Relaxed structures: Ga2AsBi

The amount of Ge in Ga2AsBi was varied, by putting it in place of one Bi atom in cells of 64, 40 and 16 atoms. In each cell the atoms and the lattice relaxed.

Ga2AsBi (I-42d), relaxed in PBEsol+D3(BJ) (GPAW):
{"group": "I-42d", "cell": {"a": 5.95, "c": 11.787}, "sites": [["As", "4b", 0, 0, 0.5], ["Bi", "4a", 0, 0, 0], ["Ga", "8d", 0.2167, 0.75, 0.625]]}

Ga2AsBi (I-42d), relaxed in vdW-DF3-opt2 (Quantum ESPRESSO):
{"group": "I-42d", "cell": {"a": 6.054, "c": 11.982}, "sites": [["As", "4b", 0, 0, 0.5], ["Bi", "4a", 0, 0, 0], ["Ga", "8d", 0.2156, 0.75, 0.625]]}

Ga2AsBi (I-42d), relaxed in MS0 (VASP):
{"group": "I-42d", "cell": {"a": 5.996, "c": 11.985}, "sites": [["As", "4b", 0, 0, 0.5], ["Bi", "4a", 0, 0, 0], ["Ga", "8d", 0.2177, 0.75, 0.625]]}

Ge substituting for Bi in Ga2AsBi (I-42d), 6.25% Ge, relaxed in r2SCAN (our DFT code):
{"group": "I-4", "cell": {"a": 11.973, "c": 23.873}, "sites": [["As", "2a", 0, 0, 0], ["As", "2b", 0, 0, 0.5], ["As", "4f", 0, 0.5, 0.0004], ["As", "8g", 0.0003, 0.7501, 0.8749], ["As", "8g", 0.0007, 0.7469, 0.3737], ["As", "8g", 0.2466, 0.747, 0.2505], ["Bi", "2d", 0, 0.5, 0.75], ["Bi", "4e", 0, 0, 0.2501], ["Bi", "8g", 0.0002, 0.2495, 0.6251], ["Bi", "8g", 0.0019, 0.2526, 0.1268], ["Bi", "8g", 0.2499, 0.2501, 0], ["Ga", "8g", 0.1065, 0.8733, 0.4368], ["Ga", "8g", 0.1072, 0.3753, 0.9375], ["Ga", "8g", 0.1085, 0.3752, 0.4368], ["Ga", "8g", 0.1089, 0.8759, 0.9369], ["Ga", "8g", 0.1125, 0.631, 0.3065], ["Ga", "8g", 0.1251, 0.144, 0.3126], ["Ga", "8g", 0.1262, 0.1426, 0.8127], ["Ga", "8g", 0.1269, 0.6441, 0.8121], ["Ge", "2c", 0, 0.5, 0.25]]}

Ge substituting for Bi in Ga2AsBi (I-42d), 6.25% Ge, relaxed in PBEsol (our DFT code):
{"group": "I-4", "cell": {"a": 11.943, "c": 23.8}, "sites": [["As", "2a", 0, 0, 0], ["As", "2b", 0, 0, 0.5], ["As", "4f", 0, 0.5, 0.0005], ["As", "8g", 0.0002, 0.7501, 0.8749], ["As", "8g", 0.0009, 0.7469, 0.3737], ["As", "8g", 0.2465, 0.747, 0.2506], ["Bi", "2d", 0, 0.5, 0.75], ["Bi", "4e", 0, 0, 0.2501], ["Bi", "8g", 0.0001, 0.2495, 0.6251], ["Bi", "8g", 0.0021, 0.2527, 0.1269], ["Bi", "8g", 0.25, 0.25, 0], ["Ga", "8g", 0.1064, 0.8733, 0.4368], ["Ga", "8g", 0.107, 0.3754, 0.9376], ["Ga", "8g", 0.1084, 0.3752, 0.4368], ["Ga", "8g", 0.1088, 0.876, 0.9369], ["Ga", "8g", 0.1123, 0.6313, 0.3065], ["Ga", "8g", 0.1251, 0.1441, 0.3126], ["Ga", "8g", 0.1262, 0.1427, 0.8127], ["Ga", "8g", 0.1268, 0.6442, 0.8122], ["Ge", "2c", 0, 0.5, 0.25]]}

Ge substituting for Bi in Ga2AsBi (I-42d), 10% Ge, relaxed in r2SCAN (our DFT code) (doubtful: the k-mesh, or the interpolation on it, may be too coarse):
{"group": "I-4", "cell": {"a": 13.358, "c": 11.861}, "sites": [["As", "2b", 0, 0, 0.5], ["As", "2c", 0, 0.5, 0.25], ["As", "8g", 0.0982, 0.1982, 0.7526], ["As", "8g", 0.1003, 0.7035, 0.9988], ["Bi", "2d", 0, 0.5, 0.75], ["Bi", "8g", 0.0991, 0.6992, 0.5006], ["Bi", "8g", 0.1003, 0.1971, 0.2467], ["Ga", "8g", 0.0346, 0.3559, 0.1251], ["Ga", "8g", 0.038, 0.8499, 0.8872], ["Ga", "8g", 0.0568, 0.8632, 0.3742], ["Ga", "8g", 0.066, 0.3423, 0.6262], ["Ga", "8g", 0.2363, 0.7565, 0.1269], ["Ge", "2a", 0, 0, 0]]}

Ge substituting for Bi in Ga2AsBi (I-42d), 10% Ge, relaxed in PBEsol (our DFT code):
{"group": "I-4", "cell": {"a": 13.353, "c": 11.835}, "sites": [["As", "2b", 0, 0, 0.5], ["As", "2c", 0, 0.5, 0.25], ["As", "8g", 0.098, 0.1982, 0.7526], ["As", "8g", 0.1003, 0.7036, 0.9985], ["Bi", "2d", 0, 0.5, 0.75], ["Bi", "8g", 0.0992, 0.6991, 0.5006], ["Bi", "8g", 0.1004, 0.1971, 0.2467], ["Ga", "8g", 0.0343, 0.3559, 0.1251], ["Ga", "8g", 0.038, 0.8497, 0.8872], ["Ga", "8g", 0.0569, 0.8633, 0.3743], ["Ga", "8g", 0.066, 0.3422, 0.6261], ["Ga", "8g", 0.2361, 0.7566, 0.1269], ["Ge", "2a", 0, 0, 0]]}

Ge substituting for Bi in Ga2AsBi (I-42d), 25% Ge, relaxed in r2SCAN (our DFT code):
16
Lattice="-2.964 2.9638 5.8966 2.964 -2.9638 5.8966 5.9199 5.9196 0" pbc="T T T"
As 2.962 -0.002 2.98
Ge -0.002 2.962 2.952
Ga 1.359 1.399 4.289
Ga 4.438 4.663 4.453
Bi 2.96 -2.914 5.897
As 0.05 0.024 5.899
As 5.874 -0.028 5.899
Bi 2.964 2.91 5.897
Ga -1.262 1.505 7.344
Ga 1.258 4.418 7.344
Ga 1.396 -1.345 7.492
Ga 4.528 1.341 7.492
As 5.922 2.958 8.825
Bi 2.958 5.922 8.844
Ga 1.6 1.561 10.185
Ga 4.442 4.217 10.349

Ge substituting for Bi in Ga2AsBi (I-42d), 25% Ge, relaxed in PBEsol (our DFT code):
16
Lattice="-2.9573 2.9571 5.8784 2.9573 -2.9571 5.8784 5.9067 5.9063 0" pbc="T T T"
Ge -0.002 2.955 2.944
As 2.955 -0.002 2.975
Ga 1.356 1.393 4.276
Ga 4.427 4.654 4.438
Bi 2.95 -2.903 5.878
As 0.052 0.022 5.88
As 5.858 -0.026 5.88
Bi 2.96 2.899 5.878
Ga -1.258 1.504 7.319
Ga 1.254 4.406 7.319
Ga 1.389 -1.341 7.472
Ga 4.522 1.337 7.472
As 5.909 2.951 8.794
Bi 2.951 5.908 8.814
Ga 1.597 1.56 10.154
Ga 4.433 4.206 10.317

Ge substituting for Bi in Ga2AsBi (I-42d), 25% Ge, relaxed in PBEsol+D3(BJ) (GPAW):
16
Lattice="-2.9356 2.9349 5.833 2.9356 -2.9349 5.833 5.8608 5.8594 0" pbc="T T T"
Ge -0.003 2.932 2.922
As 2.933 -0.003 2.958
Ga 1.346 1.387 4.246
Ga 4.39 4.603 4.402
Bi 2.93 -2.878 5.833
As 0.052 0.017 5.835
As 5.814 -0.022 5.835
Bi 2.936 2.873 5.833
Ga -1.26 1.493 7.263
Ga 1.255 4.372 7.263
Ga 1.385 -1.335 7.412
Ga 4.481 1.33 7.412
As 5.863 2.927 8.721
Bi 2.928 5.862 8.745
Ga 1.584 1.543 10.079
Ga 4.402 4.186 10.235

Ge substituting for Bi in Ga2AsBi (I-42d), 25% Ge, relaxed in vdW-DF3-opt2 (Quantum ESPRESSO):
16
Lattice="-2.9842 2.9847 5.9251 2.9842 -2.9847 5.9251 5.9594 5.9606 0" pbc="T T T"
As 2.982 -0.002 2.998
Ge -0.002 2.983 2.967
Bi 5.962 2.978 2.961
Ga 1.367 1.413 4.309
Ga 4.466 4.693 4.474
Bi 2.978 -2.931 5.925
As 0.053 0.024 5.927
As 5.911 -0.028 5.927
Bi 2.986 2.926 5.925
Ga -1.275 1.518 7.378
Ga 1.271 4.447 7.378
Ga 1.409 -1.352 7.531
Ga 4.554 1.348 7.531
As 5.962 2.978 8.863
Ga 1.613 1.567 10.234
Ga 4.473 4.248 10.399

Ge substituting for Bi in Ga2AsBi (I-42d), 25% Ge, relaxed in HSE06 (our DFT code):
16
Lattice="-2.9744 2.9748 5.8961 2.9744 -2.9748 5.8961 5.9361 5.9369 0" pbc="T T T"
Bi 5.939 2.965 2.947
As 2.971 -0.003 2.984
Ge -0.003 2.972 2.952
Ga 1.359 1.4 4.285
Ga 4.441 4.668 4.46
Bi 2.978 -2.92 5.895
As 0.044 0.019 5.897
As 5.899 -0.025 5.897
Bi 2.964 2.914 5.895
Ga -1.272 1.511 7.347
Ga 1.265 4.432 7.347
Ga 1.402 -1.355 7.486
Ga 4.541 1.349 7.486
As 5.939 2.965 8.818
Ga 1.609 1.569 10.181
Ga 4.463 4.237 10.356
